Orthorhombic BeV2In2 from first principles

The starting structure is that of V2GaSn2 (Cmce), with Ga replaced by Be, and Sn replaced by In.

VASP relaxed the atoms and the lattice in PBE, with PBE PAW potentials (Be, V_pv, In_d), a 520 eV cutoff, Gaussian smearing of 0.1 eV and 5×5×4 k-points along the computed cell's own vectors. The spins are collinear and spin–orbit coupling is left out, so no moment has an orbital part. An atom's moment is the part within a sphere round it, so the atoms' moments needn't add up to the cell's.

Computing times, on virtual CPUs of a shared server
Method | k-points | Work | Runs | Total CPU time
PBE (VASP) | 5×5×4 | 1 cell of 20 atoms, relaxed | 5 | 8.4 h
A total includes any relaxation, mostly from another method's geometry, and further runs for band edges, spin states, other properties or references, whose cells and meshes can differ.

The PBE formation energy is against the pure elements, each relaxed by the same method, and has no fitted corrections. In a test on known compounds, such values lay typically 0.05 eV per atom from measured enthalpies, and over 0.18 in one case of ten.

The crystal is orthorhombic (Cmce). Its 20-atom cell in POSCAR format:
BeV2In2
1.0
2.7167 -9.1011 0
2.7167 9.1011 0
0 0 6.8061
Be V In
4 8 8
Direct
0.7647 0.7353 0.75
0.7353 0.7647 0.25
0.2353 0.2647 0.25
0.2647 0.2353 0.75
0.5679 0.4321 0.4884
0.4321 0.5679 0.5116
0.0679 0.9321 0.0116
0.8972 0.6028 0.75
0.3972 0.1028 0.75
0.6028 0.8972 0.25
0.9321 0.0679 0.9884
0.1028 0.3972 0.25
0.7254 0.2746 0.4207
0.4054 0.5946 0.9257
0.2746 0.7254 0.5793
0.2254 0.7746 0.0793
0.7746 0.2254 0.9207
0.9054 0.0946 0.5743
0.5946 0.4054 0.0743
0.0946 0.9054 0.4257

Spin moments in μB, in the same order of atoms:
PBE: 0.00 0.00 0.00 0.00 0.00 0.00 0.00 0.00 0.00 0.00 0.00 0.00 0.00 0.00 0.00 0.00 0.00 0.00 0.00 0.00

Property | Method and value
Net spin moment of the 20-atom cell | PBE gives 0.00 μB
Formation energy | PBE gives 0.153 eV/atom
Volume | PBE gives 16.83 Å³ per atom

In PBE the state given has no atom with a moment of 0.1 μB or more, and no gap or one of under 0.1 eV. Its spins started with sizes of 2.5 μB on V. The crystal was first relaxed from a start with parallel spins, and two other patterns of signs were then tried at that geometry. Both ended with much the same moments as the first. An order that wasn't tried may lie lower. The relaxation kept the symmetry of the atoms and their starting spins. Any distortions of under 0.02 Å were then averaged out.

As the formation energy is positive, the crystal is unstable against its elements in this method.